Relaxed structures: CsPrS2

One point defect at a time was put into CsPrS2: S vacancy; Cs vacancy; Pr vacancy. The perfect cell has 32 atoms. Its lattice was held, and the atoms relaxed.

CsPrS2 (P63/mmc), spin-polarized, relaxed in PBEsol (our DFT code):
{"group": "P6_3/mmc", "cell": {"a": 4.178, "c": 15.813}, "sites": [["Cs", "2c", "1/3", "2/3", 0.25], ["Pr", "2a", 0, 0, 0], ["S", "4f", "1/3", "2/3", 0.5929]]}

CsPrS2 (P63/mmc), spin-polarized, relaxed in r2SCAN (VASP):
{"group": "P6_3/mmc", "cell": {"a": 4.244, "c": 16.137}, "sites": [["Cs", "2c", "1/3", "2/3", 0.25], ["Pr", "2a", 0, 0, 0], ["S", "4f", "1/3", "2/3", 0.5928]]}

A neutral Cs vacancy in CsPrS2 (P63/mmc), 32-atom cell, spin-polarized, relaxed in PBEsol (our DFT code):
{"group": "P-6m2", "cell": {"a": 8.355, "c": 15.813}, "sites": [["Cs", "1f", "2/3", "1/3", 0.5], ["Cs", "3j", 0.0034, 0.5017, 0], ["Cs", "3k", 0.166, 0.332, 0.5], ["Pr", "2h", "1/3", "2/3", 0.2531], ["Pr", "6n", 0.3322, 0.1661, 0.2488], ["S", "2g", 0, 0, 0.3422], ["S", "2i", "2/3", "1/3", 0.1583], ["S", "6n", 0.1694, 0.3388, 0.1623], ["S", "6n", 0.5015, 0.0029, 0.3433]]}
